Relaxed structures: LaZnSn

In LaZnSn, one La atom in 12 (site 1 of 2) was replaced by Zr, Ba or Hf. All runs used one cell of 36 atoms, in which the atoms and the lattice relaxed.

LaZnSn (P63/mmc), relaxed in r2SCAN:
{"group": "P6_3/mmc", "cell": {"a": 4.58, "c": 17.368}, "sites": [["La", "2a", 0, 0, 0], ["La", "2b", 0, 0, 0.25], ["Sn", "4f", "1/3", "2/3", 0.6171], ["Zn", "4f", "1/3", "2/3", 0.1554]]}

LaZnSn (P63/mmc), relaxed in PBEsol:
{"group": "P6_3/mmc", "cell": {"a": 4.558, "c": 16.796}, "sites": [["La", "2a", 0, 0, 0], ["La", "2b", 0, 0, 0.25], ["Sn", "4f", "1/3", "2/3", 0.617], ["Zn", "4f", "1/3", "2/3", 0.155]]}

LaZnSn (P63/mmc), relaxed in r2SCAN+SOC:
{"group": "P6_3/mmc", "cell": {"a": 4.579, "c": 17.363}, "sites": [["La", "2a", 0, 0, 0], ["La", "2b", 0, 0, 0.25], ["Sn", "4f", "1/3", "2/3", 0.1171], ["Zn", "4f", "1/3", "2/3", 0.6554]]}

LaZnSn (P63/mmc), relaxed in HSE06:
{"group": "P6_3/mmc", "cell": {"a": 4.601, "c": 17.19}, "sites": [["La", "2a", 0, 0, 0], ["La", "2b", 0, 0, 0.25], ["Sn", "4f", "1/3", "2/3", 0.1172], ["Zn", "4f", "1/3", "2/3", 0.6544]]}

LaZnSn (P63/mmc), relaxed in HSEsol:
{"group": "P6_3/mmc", "cell": {"a": 4.554, "c": 16.976}, "sites": [["La", "2a", 0, 0, 0], ["La", "2b", 0, 0, 0.25], ["Sn", "4f", "1/3", "2/3", 0.1175], ["Zn", "4f", "1/3", "2/3", 0.654]]}

Zr substituting for La (site 1 of 2) in LaZnSn (P63/mmc), 1 in 12, relaxed in r2SCAN:
{"group": "P-31m", "cell": {"a": 7.895, "c": 17.156}, "sites": [["La", "1b", 0, 0, 0.5], ["La", "2c", "1/3", "2/3", 0], ["La", "2d", "1/3", "2/3", 0.5], ["La", "2e", 0, 0, 0.2446], ["La", "4h", "1/3", "2/3", 0.2457], ["Sn", "6k", 0, 0.3197, 0.89], ["Sn", "6k", 0, 0.3335, 0.6197], ["Zn", "6k", 0, 0.3332, 0.3445], ["Zn", "6k", 0, 0.3394, 0.1482], ["Zr", "1a", 0, 0, 0]]}

Zr substituting for La (site 1 of 2) in LaZnSn (P63/mmc), 1 in 12, relaxed in PBEsol:
{"group": "P-31m", "cell": {"a": 7.866, "c": 16.56}, "sites": [["La", "1b", 0, 0, 0.5], ["La", "2c", "1/3", "2/3", 0], ["La", "2d", "1/3", "2/3", 0.5], ["La", "2e", 0, 0, 0.2445], ["La", "4h", "1/3", "2/3", 0.2455], ["Sn", "6k", 0, 0.3199, 0.8903], ["Sn", "6k", 0, 0.3335, 0.6197], ["Zn", "6k", 0, 0.3332, 0.344], ["Zn", "6k", 0, 0.3394, 0.1478], ["Zr", "1a", 0, 0, 0]]}

Zr substituting for La (site 1 of 2) in LaZnSn (P63/mmc), 1 in 12, relaxed in r2SCAN+SOC:
{"group": "P-31m", "cell": {"a": 7.893, "c": 17.156}, "sites": [["La", "1b", 0, 0, 0.5], ["La", "2c", "1/3", "2/3", 0], ["La", "2d", "1/3", "2/3", 0.5], ["La", "2e", 0, 0, 0.2446], ["La", "4h", "1/3", "2/3", 0.2457], ["Sn", "6k", 0, 0.3197, 0.89], ["Sn", "6k", 0, 0.3335, 0.6197], ["Zn", "6k", 0, 0.3332, 0.3445], ["Zn", "6k", 0, 0.3394, 0.1481], ["Zr", "1a", 0, 0, 0]]}

Zr substituting for La (site 1 of 2) in LaZnSn (P63/mmc), 1 in 12, relaxed in HSE06:
{"group": "P-31m", "cell": {"a": 7.933, "c": 16.96}, "sites": [["La", "1b", 0, 0, 0.5], ["La", "2c", "1/3", "2/3", 0], ["La", "2d", "1/3", "2/3", 0.5], ["La", "2e", 0, 0, 0.2443], ["La", "4h", "1/3", "2/3", 0.2456], ["Sn", "6k", 0, 0.3198, 0.8902], ["Sn", "6k", 0, 0.3335, 0.6199], ["Zn", "6k", 0, 0.3331, 0.3451], ["Zn", "6k", 0, 0.3395, 0.1471], ["Zr", "1a", 0, 0, 0]]}

Ba substituting for La (site 1 of 2) in LaZnSn (P63/mmc), 1 in 12, relaxed in r2SCAN:
{"group": "P-31m", "cell": {"a": 7.951, "c": 17.546}, "sites": [["Ba", "1a", 0, 0, 0], ["La", "1b", 0, 0, 0.5], ["La", "2c", "1/3", "2/3", 0], ["La", "2d", "1/3", "2/3", 0.5], ["La", "2e", 0, 0, 0.2524], ["La", "4h", "1/3", "2/3", 0.2524], ["Sn", "6k", 0, 0.3333, 0.6153], ["Sn", "6k", 0, 0.3403, 0.8781], ["Zn", "6k", 0, 0.3312, 0.1595], ["Zn", "6k", 0, 0.3333, 0.3453]]}

Ba substituting for La (site 1 of 2) in LaZnSn (P63/mmc), 1 in 12, relaxed in PBEsol:
{"group": "P-31m", "cell": {"a": 7.917, "c": 16.941}, "sites": [["Ba", "1a", 0, 0, 0], ["La", "1b", 0, 0, 0.5], ["La", "2c", "1/3", "2/3", 0], ["La", "2d", "1/3", "2/3", 0.5], ["La", "2e", 0, 0, 0.2527], ["La", "4h", "1/3", "2/3", 0.2526], ["Sn", "6k", 0, 0.3333, 0.6151], ["Sn", "6k", 0, 0.3399, 0.8782], ["Zn", "6k", 0, 0.3312, 0.1603], ["Zn", "6k", 0, 0.3334, 0.3456]]}

Ba substituting for La (site 1 of 2) in LaZnSn (P63/mmc), 1 in 12, relaxed in r2SCAN+SOC:
{"group": "P-31m", "cell": {"a": 7.949, "c": 17.547}, "sites": [["Ba", "1a", 0, 0, 0], ["La", "1b", 0, 0, 0.5], ["La", "2c", "1/3", "2/3", 0], ["La", "2d", "1/3", "2/3", 0.5], ["La", "2e", 0, 0, 0.2524], ["La", "4h", "1/3", "2/3", 0.2524], ["Sn", "6k", 0, 0.3333, 0.6153], ["Sn", "6k", 0, 0.3403, 0.8781], ["Zn", "6k", 0, 0.3312, 0.1595], ["Zn", "6k", 0, 0.3333, 0.3454]]}

Ba substituting for La (site 1 of 2) in LaZnSn (P63/mmc), 1 in 12, relaxed in HSE06:
{"group": "P-31m", "cell": {"a": 7.992, "c": 17.355}, "sites": [["Ba", "1a", 0, 0, 0], ["La", "1b", 0, 0, 0.5], ["La", "2c", "1/3", "2/3", 0], ["La", "2d", "1/3", "2/3", 0.5], ["La", "2e", 0, 0, 0.2527], ["La", "4h", "1/3", "2/3", 0.2524], ["Sn", "6k", 0, 0.3333, 0.6153], ["Sn", "6k", 0, 0.34, 0.8781], ["Zn", "6k", 0, 0.3312, 0.1591], ["Zn", "6k", 0, 0.3334, 0.346]]}

Hf substituting for La (site 1 of 2) in LaZnSn (P63/mmc), 1 in 12, relaxed in r2SCAN:
{"group": "P-31m", "cell": {"a": 7.898, "c": 17.114}, "sites": [["Hf", "1a", 0, 0, 0], ["La", "1b", 0, 0, 0.5], ["La", "2c", "1/3", "2/3", 0], ["La", "2d", "1/3", "2/3", 0.5], ["La", "2e", 0, 0, 0.2442], ["La", "4h", "1/3", "2/3", 0.2452], ["Sn", "6k", 0, 0.3177, 0.8911], ["Sn", "6k", 0, 0.3335, 0.6199], ["Zn", "6k", 0, 0.3332, 0.3442], ["Zn", "6k", 0, 0.3404, 0.1488]]}

Hf substituting for La (site 1 of 2) in LaZnSn (P63/mmc), 1 in 12, relaxed in PBEsol:
{"group": "P-31m", "cell": {"a": 7.868, "c": 16.523}, "sites": [["Hf", "1a", 0, 0, 0], ["La", "1b", 0, 0, 0.5], ["La", "2c", "1/3", "2/3", 0], ["La", "2d", "1/3", "2/3", 0.5], ["La", "2e", 0, 0, 0.244], ["La", "4h", "1/3", "2/3", 0.245], ["Sn", "6k", 0, 0.3183, 0.8911], ["Sn", "6k", 0, 0.3335, 0.6199], ["Zn", "6k", 0, 0.3332, 0.3439], ["Zn", "6k", 0, 0.3404, 0.1482]]}

Hf substituting for La (site 1 of 2) in LaZnSn (P63/mmc), 1 in 12, relaxed in r2SCAN+SOC:
{"group": "P-31m", "cell": {"a": 7.895, "c": 17.111}, "sites": [["Hf", "1a", 0, 0, 0], ["La", "1b", 0, 0, 0.5], ["La", "2c", "1/3", "2/3", 0], ["La", "2d", "1/3", "2/3", 0.5], ["La", "2e", 0, 0, 0.2442], ["La", "4h", "1/3", "2/3", 0.2452], ["Sn", "6k", 0, 0.3177, 0.891], ["Sn", "6k", 0, 0.3335, 0.6199], ["Zn", "6k", 0, 0.3332, 0.3443], ["Zn", "6k", 0, 0.3405, 0.1488]]}

Hf substituting for La (site 1 of 2) in LaZnSn (P63/mmc), 1 in 12, relaxed in HSE06:
{"group": "P-31m", "cell": {"a": 7.935, "c": 16.931}, "sites": [["Hf", "1a", 0, 0, 0], ["La", "1b", 0, 0, 0.5], ["La", "2c", "1/3", "2/3", 0], ["La", "2d", "1/3", "2/3", 0.5], ["La", "2e", 0, 0, 0.2441], ["La", "4h", "1/3", "2/3", 0.2453], ["Sn", "6k", 0, 0.3185, 0.8909], ["Sn", "6k", 0, 0.3335, 0.62], ["Zn", "6k", 0, 0.3332, 0.345], ["Zn", "6k", 0, 0.3402, 0.1478]]}

Hf substituting for La (site 1 of 2) in LaZnSn (P63/mmc), 1 in 12, relaxed in HSEsol:
{"group": "P-31m", "cell": {"a": 7.854, "c": 16.724}, "sites": [["Hf", "1a", 0, 0, 0], ["La", "1b", 0, 0, 0.5], ["La", "2c", "1/3", "2/3", 0], ["La", "2d", "1/3", "2/3", 0.5], ["La", "2e", 0, 0, 0.2442], ["La", "4h", "1/3", "2/3", 0.2452], ["Sn", "6k", 0, 0.3187, 0.8906], ["Sn", "6k", 0, 0.3335, 0.6204], ["Zn", "6k", 0, 0.3332, 0.3454], ["Zn", "6k", 0, 0.3402, 0.1471]]}
